LaPdAgSn2 (P4/nmm)

The starting structure is a calculated one from the Open Quantum Materials Database.

Structure relaxed by r2SCAN in our DFT code. Also run on that structure: the hybrid HSE06 (our DFT code). Relaxed separately: PBEsol (our DFT code) and the machine-learned potential MACE-MPA-0.

Computing times, on virtual CPUs of a shared AMD EPYC server
Method | k-points | One run
r2SCAN (our DFT code) | 7×7×3 | 56 s on 1 CPU
r2SCAN (VASP) | 7×7×3 | not given
PBEsol (our DFT code) | 7×7×3 | 22 s on 1 CPU
r2SCAN+SOC (our DFT code) | 7×7×3 | 1.9 min on 2 CPUs
rMS-RPBEl (VASP) | 7×7×3 | not given
HSE06 (our DFT code) | 7×7×3 | 56 s on 8 CPUs
HISS (our DFT code) | 7×7×3 | 79 s on 8 CPUs
MACE-MPA-0 | n/a | under 1 s on 1 CPU
One run is the wall time to compute the 10-atom cell from scratch, at fixed geometry with those k-points, plus any analysis of its bands, orbitals and charges, which differs between methods.

HSE06 tends to make a metal's bands too wide and its moments too large, so a GGA is often nearer to measurement. The density of states is a broadened average over interpolated bands, and can be 20% or more from the value at the Fermi level itself.

The crystal is tetragonal (P4/nmm). Its primitive cell in JSON:
{"lattice_angstrom": [[4.5994, 0.0, 0.0], [0.0, 4.5994, 0.0], [0.0, 0.0, 11.1323]], "species": ["Pd", "Pd", "Ag", "Ag", "Sn", "Sn", "Sn", "Sn", "La", "La"], "fractional": [[0.5, 0.0, 0.6227], [0.0, 0.5, 0.3773], [0.0, 0.0, 0.0], [0.5, 0.5, 0.0], [0.0, 0.0, 0.5], [0.5, 0.5, 0.5], [0.5, 0.0, 0.8569], [0.0, 0.5, 0.1431], [0.5, 0.0, 0.2517], [0.0, 0.5, 0.7483]]}

Property | r2SCAN | HSE06 | PBEsol | MACE-MPA-0
Formation energy (eV/atom) | −0.699 | n/a | −0.698 | −0.666
Volume per atom (Å³) | 23.55 | n/a | 22.85 | 24.01
Bulk modulus (GPa) | n/a | n/a | 92 | 78
Density of states at E_F (states/eV per atom) | 0.41 | 0.34 | 0.42 | n/a
Shear modulus (GPa) | n/a | n/a | 31 | 24
Debye temperature from elasticity (K) | n/a | n/a | 223 | 200
Highest phonon at Γ (cm⁻¹) | n/a | n/a | 212 | 185

It has no band gap in r2SCAN. It has none in HSE06 or HISS either.

At 0 K, PBEsol finds no imaginary vibration at the zone centre.